Computed properties of MgLaNi2Al2 (P-3m1)

This crystal was modelled from MgLaNi2Ga2 (P-3m1) by replacing Ga by Al.

r2SCAN: meta-GGA DFT (VASP), gave the structure
HSE06: hybrid DFT (VASP), at the r2SCAN geometry
PBEsol: plane-wave DFT (VASP), relaxed for itself
MACE-MPA-0: machine-learned potential, relaxed for itself

Computing times, on virtual CPUs of a shared Intel Xeon server
Method | k-points | One run
r2SCAN (VASP) | 10×10×5 | not given
PBEsol (VASP) | 10×10×5 | not given
MVS (VASP) | 10×10×5 | not given
LAK (VASP) | 10×10×5 | not given
HSE06 (VASP) | 8×8×4 | not given
MACE-MPA-0 | n/a | under 1 s on 1 CPU
PBEsol+DMFT (w2dynamics) | 12×12×6 | 6.9 min on 8 CPUs
One run is the wall time to compute the 6-atom cell from scratch, at fixed geometry with those k-points, plus any analysis of its bands, orbitals and charges, which differs between methods. HSE06 (VASP) takes its exact exchange from every second k-point along each axis. DMFT's k-points and times are for primitive cells, which can have fewer atoms, and one run covers its bands and all the iterations of its loop.

The properties listed below are for a state with no moment on Ni. HSE06 tends to make a metal's bands too wide and its moments too large, so a GGA is often nearer to measurement. The density of states is a broadened average over interpolated bands, and can be 20% or more from the value at the Fermi level itself.

The crystal is trigonal, P-3m1 (No. 164), with a = 4.229 Å, c = 7.142 Å. Its sites are Mg 1b (0, 0, 1/2); Ni 2d (1/3, 2/3, 0.356); Al 2d (2/3, 1/3, 0.303); La 1a (0, 0, 0).

Method | Formation energy (eV/atom) | Volume per atom (Å³) | Bulk modulus (GPa) | Density of states at E_F (states/eV per atom)
r2SCAN | −0.425 | 18.44 | n/a | 0.61
HSE06 | n/a | n/a | n/a | 0.45
PBEsol | −0.391 | 18.06 | n/a | 0.69
MACE-MPA-0 | −0.430 | 18.60 | 68 | n/a

It has no band gap in r2SCAN. It has none in HSE06 either. RPA@r2SCAN in the program VASP has no result, as it didn't converge within the allowed steps. Dynamical mean-field theory (PBEsol+DMFT in w2dynamics; U = 8.5 eV and J = 0.93 eV on Ni d; no 4f states) describes the paramagnet at 600 K. Such results depend on U and J. The paramagnet is a Fermi liquid. It has a mass enhancement of 1.1 and no large unscreened d moment.

At 0 K, MACE-MPA-0 finds no imaginary vibration in a supercell of 48 atoms.